Relaxed structures: Ga4PSb3

In Ga4PSb3, every Ga atom was replaced by B, Al or In. Each began in the structure of Ga4PSb3, and the atoms and the lattice relaxed within its symmetry.

B4PSb3 (Amm2), relaxed in PBE (VASP):
{"group": "Amm2", "cell": {"a": 3.609, "b": 7.216, "c": 10.222}, "sites": [["B", "2a", 0, 0, 0.0004], ["B", "2a", 0, 0, 0.5166], ["B", "4e", 0.5, 0.2296, 0.7408], ["P", "2b", 0.5, 0, 0.6276], ["Sb", "2b", 0.5, 0, 0.1249], ["Sb", "4d", 0, 0.2474, 0.8745]]}

Al4PSb3 (Amm2), relaxed in PBE (VASP):
{"group": "Amm2", "cell": {"a": 4.277, "b": 8.561, "c": 12.096}, "sites": [["Al", "2a", 0, 0, 0], ["Al", "2a", 0, 0, 0.5136], ["Al", "4e", 0.5, 0.2325, 0.7427], ["P", "2b", 0.5, 0, 0.6243], ["Sb", "2b", 0.5, 0, 0.1273], ["Sb", "4d", 0, 0.249, 0.3747]]}

Al4PSb3 (Amm2), held on the lattice of Ga4PSb3, relaxed in PBE (VASP):
{"group": "Amm2", "cell": {"a": 4.275, "b": 8.554, "c": 12.086}, "sites": [["Al", "2a", 0, 0, 0.0001], ["Al", "2a", 0, 0, 0.5137], ["Al", "4e", 0.5, 0.2325, 0.7427], ["P", "2b", 0.5, 0, 0.6243], ["Sb", "2b", 0.5, 0, 0.1273], ["Sb", "4d", 0, 0.249, 0.3746]]}
